ScNbS4 (P2/m)

The starting structure is that of ZrS2 (P-3m1), with Zr replaced by equal parts of Sc and Nb in one ordered arrangement.

PBE+D3(BJ): plane-wave DFT (GPAW), gave the structure

Computing times, on virtual CPUs of a shared server
Method | k-points | One run
PBE+D3(BJ) (GPAW) | 7×11×6 | 5.7 min on 4 CPUs
One run is the wall time to compute the 6-atom cell from scratch, at fixed geometry with those k-points, plus any analysis of its bands, orbitals and charges, which differs between methods.

The density of states is a broadened average over interpolated bands, and can be 20% or more from the value at the Fermi level itself. The formation energy's elemental references include the S8 molecule.

The crystal is monoclinic (P2/m). Its primitive cell in extended XYZ format, in Å:
6
Lattice="5.5433 0 -0.0031 0 3.4852 0 -0.0022 0 6.1337" pbc="T T T"
S 1.441 1.743 5.019
S 4.082 0 4.032
S 1.459 0 2.098
S 4.1 1.743 1.112
Sc 0 0 0
Nb -0.001 1.743 3.067

Property | PBE+D3(BJ)
Formation energy (eV/atom) | −1.406
Volume per atom (Å³) | 19.75
Density of states at E_F (states/eV per atom) | 0.13

It has no band gap in PBE+D3(BJ), and the states at the Fermi level are mainly S p and Nb d.